Relaxed structures: Ba3PtPd4Au4

In Ba3PtPd4Au4, a fraction x of the Pt atoms was replaced by Ru. Every composition used one cell of 24 atoms with 2 of these sites, and the atoms and the lattice relaxed.

Ba3PtPd4Au4 (P2), relaxed in r2SCAN (doubtful: the k-mesh, or the interpolation on it, may be too coarse):
{"group": "P2", "cell": {"a": 9.791, "b": 5.682, "c": 9.87, "beta": 109.45}, "sites": [["Au", "2e", 0.005, 0.0279, 0.6726], ["Au", "2e", 0.2393, 0.7415, 0.327], ["Au", "2e", 0.2438, 0.7453, 0.8335], ["Au", "2e", 0.2489, 0.0053, 0.5828], ["Ba", "1a", 0, 0.9864, 0], ["Ba", "1b", 0, 0.52, 0.5], ["Ba", "2e", 0.4172, 0.0035, 0.1383], ["Ba", "2e", 0.4299, 0.4992, 0.6444], ["Pd", "2e", 0.0024, 0.4786, 0.1639], ["Pd", "2e", 0.2462, 0.4964, 0.0814], ["Pd", "2e", 0.248, 0.2475, 0.3317], ["Pd", "2e", 0.2529, 0.2527, 0.8357], ["Pt", "1c", 0.5, 0.4964, 0], ["Pt", "1d", 0.5, 0.0014, 0.5]]}

Ba3PtPd4Au4 (P2), relaxed in PBEsol (doubtful: the k-mesh, or the interpolation on it, may be too coarse):
{"group": "P2", "cell": {"a": 9.669, "b": 5.614, "c": 9.742, "beta": 109.5}, "sites": [["Au", "2e", 0.0039, 0.0266, 0.6721], ["Au", "2e", 0.24, 0.7424, 0.3276], ["Au", "2e", 0.2437, 0.746, 0.8334], ["Au", "2e", 0.2488, 0.0047, 0.583], ["Ba", "1a", 0, 0.9872, 0], ["Ba", "1b", 0, 0.5184, 0.5], ["Ba", "2e", 0.4182, 0.0034, 0.1386], ["Ba", "2e", 0.4301, 0.4987, 0.6445], ["Pd", "2e", 0.002, 0.4788, 0.1629], ["Pd", "2e", 0.2472, 0.4968, 0.0819], ["Pd", "2e", 0.2491, 0.2483, 0.3317], ["Pd", "2e", 0.2532, 0.2525, 0.8357], ["Pt", "1c", 0.5, 0.4982, 0], ["Pt", "1d", 0.5, 0.9997, 0.5]]}

Ba3PtPd4Au4 (P2), relaxed in r2SCAN+rVV10 (doubtful: the k-mesh, or the interpolation on it, may be too coarse):
{"group": "P2", "cell": {"a": 9.73, "b": 5.645, "c": 9.806, "beta": 109.46}, "sites": [["Au", "2e", 0.0044, 0.0267, 0.6722], ["Au", "2e", 0.2396, 0.7419, 0.3273], ["Au", "2e", 0.2438, 0.7457, 0.8334], ["Au", "2e", 0.2488, 0.005, 0.5829], ["Ba", "1a", 0, 0.9871, 0], ["Ba", "1b", 0, 0.519, 0.5], ["Ba", "2e", 0.4175, 0.0035, 0.1384], ["Ba", "2e", 0.43, 0.499, 0.6443], ["Pd", "2e", 0.002, 0.4794, 0.1637], ["Pd", "2e", 0.2464, 0.4967, 0.0816], ["Pd", "2e", 0.2483, 0.248, 0.3317], ["Pd", "2e", 0.2529, 0.2523, 0.8355], ["Pt", "1c", 0.5, 0.4974, 0], ["Pt", "1d", 0.5, 0.0004, 0.5]]}

Ba3PtPd4Au4 (P2), relaxed in HSE06 (doubtful: the k-mesh, or the interpolation on it, may be too coarse):
{"group": "P2", "cell": {"a": 9.814, "b": 5.682, "c": 9.885, "beta": 109.39}, "sites": [["Au", "2e", 0.0056, 0.0225, 0.6722], ["Au", "2e", 0.2406, 0.7423, 0.3284], ["Au", "2e", 0.2462, 0.7453, 0.8333], ["Au", "2e", 0.2492, 0.0016, 0.5826], ["Ba", "1a", 0, 0.9927, 0], ["Ba", "1b", 0, 0.515, 0.5], ["Ba", "2e", 0.4147, 0.0062, 0.1371], ["Ba", "2e", 0.4306, 0.4963, 0.6449], ["Pd", "2e", 0.0018, 0.4838, 0.1667], ["Pd", "2e", 0.2473, 0.5003, 0.0822], ["Pd", "2e", 0.2483, 0.2476, 0.333], ["Pd", "2e", 0.2544, 0.2515, 0.835], ["Pt", "1c", 0.5, 0.501, 0], ["Pt", "1d", 0.5, 0.9962, 0.5]]}

Ba6RuPtPd8Au8 (P2), relaxed in PBEsol:
{"group": "P2", "cell": {"a": 9.646, "b": 5.611, "c": 9.737, "beta": 109.65}, "sites": [["Au", "2e", 0.0026, 0.0281, 0.6708], ["Au", "2e", 0.2422, 0.7457, 0.8332], ["Au", "2e", 0.2449, 0.744, 0.3299], ["Au", "2e", 0.2532, 0.004, 0.5845], ["Ba", "1a", 0, 0.9888, 0], ["Ba", "1b", 0, 0.5202, 0.5], ["Ba", "2e", 0.4204, 0.0025, 0.1393], ["Ba", "2e", 0.4317, 0.4969, 0.6455], ["Pd", "2e", 0.0039, 0.4808, 0.1626], ["Pd", "2e", 0.2469, 0.4961, 0.0816], ["Pd", "2e", 0.2518, 0.2522, 0.8365], ["Pd", "2e", 0.2526, 0.2471, 0.3337], ["Pt", "1c", 0.5, 0.4989, 0], ["Ru", "1d", 0.5, 0.9974, 0.5]]}

Ba6RuPtPd8Au8 (P2), relaxed in r2SCAN+rVV10:
{"group": "P2", "cell": {"a": 9.704, "b": 5.646, "c": 9.794, "beta": 109.59}, "sites": [["Au", "2e", 0.0033, 0.0292, 0.6707], ["Au", "2e", 0.2423, 0.7453, 0.8334], ["Au", "2e", 0.2445, 0.7435, 0.3299], ["Au", "2e", 0.2536, 0.0039, 0.5846], ["Ba", "1a", 0, 0.9891, 0], ["Ba", "1b", 0, 0.5217, 0.5], ["Ba", "2e", 0.4198, 0.0022, 0.1397], ["Ba", "2e", 0.4321, 0.4965, 0.6453], ["Pd", "2e", 0.004, 0.4819, 0.1631], ["Pd", "2e", 0.2462, 0.4962, 0.0814], ["Pd", "2e", 0.2513, 0.2468, 0.3336], ["Pd", "2e", 0.2516, 0.252, 0.8366], ["Pt", "1c", 0.5, 0.4981, 0], ["Ru", "1d", 0.5, 0.9963, 0.5]]}

Ba6RuPtPd8Au8 (P2), relaxed in HSE06:
{"group": "P2", "cell": {"a": 9.788, "b": 5.685, "c": 9.852, "beta": 109.41}, "sites": [["Au", "2e", 0.0047, 0.0251, 0.6703], ["Au", "2e", 0.2449, 0.7449, 0.8337], ["Au", "2e", 0.2451, 0.7439, 0.3309], ["Au", "2e", 0.2544, 0.0014, 0.5843], ["Ba", "1a", 0, 0.9949, 0], ["Ba", "1b", 0, 0.5183, 0.5], ["Ba", "2e", 0.4178, 0.0045, 0.1405], ["Ba", "2e", 0.4334, 0.4944, 0.6448], ["Pd", "2e", 0.0033, 0.4862, 0.1648], ["Pd", "2e", 0.2472, 0.4996, 0.082], ["Pd", "2e", 0.2501, 0.2465, 0.3344], ["Pd", "2e", 0.2531, 0.2512, 0.8365], ["Pt", "1c", 0.5, 0.5016, 0], ["Ru", "1d", 0.5, 0.9899, 0.5]]}

Ba3RuPd4Au4 (P2), relaxed in PBEsol:
{"group": "P2", "cell": {"a": 9.604, "b": 5.612, "c": 9.74, "beta": 109.66}, "sites": [["Au", "2e", 0.0046, 0.0256, 0.6724], ["Au", "2e", 0.2439, 0.7436, 0.3296], ["Au", "2e", 0.2481, 0.7451, 0.8354], ["Au", "2e", 0.2523, 0.0053, 0.5839], ["Ba", "1a", 0, 0.9886, 0], ["Ba", "1b", 0, 0.5179, 0.5], ["Ba", "2e", 0.4218, 0.0034, 0.1408], ["Ba", "2e", 0.4335, 0.498, 0.6449], ["Pd", "2e", 0.0023, 0.4813, 0.1632], ["Pd", "2e", 0.2502, 0.4951, 0.0823], ["Pd", "2e", 0.2513, 0.2469, 0.3334], ["Pd", "2e", 0.2566, 0.254, 0.8384], ["Ru", "1c", 0.5, 0.4983, 0], ["Ru", "1d", 0.5, 0.9985, 0.5]]}

Ba3RuPd4Au4 (P2), relaxed in r2SCAN+rVV10:
{"group": "P2", "cell": {"a": 9.66, "b": 5.647, "c": 9.805, "beta": 109.65}, "sites": [["Au", "2e", 0.0052, 0.0249, 0.6724], ["Au", "2e", 0.2438, 0.7431, 0.3297], ["Au", "2e", 0.2485, 0.7445, 0.8355], ["Au", "2e", 0.2528, 0.0057, 0.584], ["Ba", "1a", 0, 0.9888, 0], ["Ba", "1b", 0, 0.5178, 0.5], ["Ba", "2e", 0.4213, 0.0039, 0.1407], ["Ba", "2e", 0.4343, 0.4981, 0.6453], ["Pd", "2e", 0.0024, 0.4825, 0.1644], ["Pd", "2e", 0.2488, 0.495, 0.0818], ["Pd", "2e", 0.25, 0.2466, 0.3336], ["Pd", "2e", 0.2562, 0.2541, 0.8384], ["Ru", "1c", 0.5, 0.4992, 0], ["Ru", "1d", 0.5, 0.9972, 0.5]]}

Ba3RuPd4Au4 (P2), relaxed in HSE06:
{"group": "P2", "cell": {"a": 9.746, "b": 5.69, "c": 9.849, "beta": 109.47}, "sites": [["Au", "2e", 0.0059, 0.0184, 0.6717], ["Au", "2e", 0.2455, 0.7434, 0.3309], ["Au", "2e", 0.2512, 0.7438, 0.8352], ["Au", "2e", 0.2541, 0.0037, 0.5836], ["Ba", "1a", 0, 0.9973, 0], ["Ba", "1b", 0, 0.5122, 0.5], ["Ba", "2e", 0.42, 0.0058, 0.14], ["Ba", "2e", 0.4366, 0.4963, 0.6461], ["Pd", "2e", 0.002, 0.4893, 0.1678], ["Pd", "2e", 0.249, 0.4971, 0.0809], ["Pd", "2e", 0.2491, 0.2465, 0.3338], ["Pd", "2e", 0.2565, 0.2537, 0.8373], ["Ru", "1c", 0.5, 0.5037, 0], ["Ru", "1d", 0.5, 0.9907, 0.5]]}
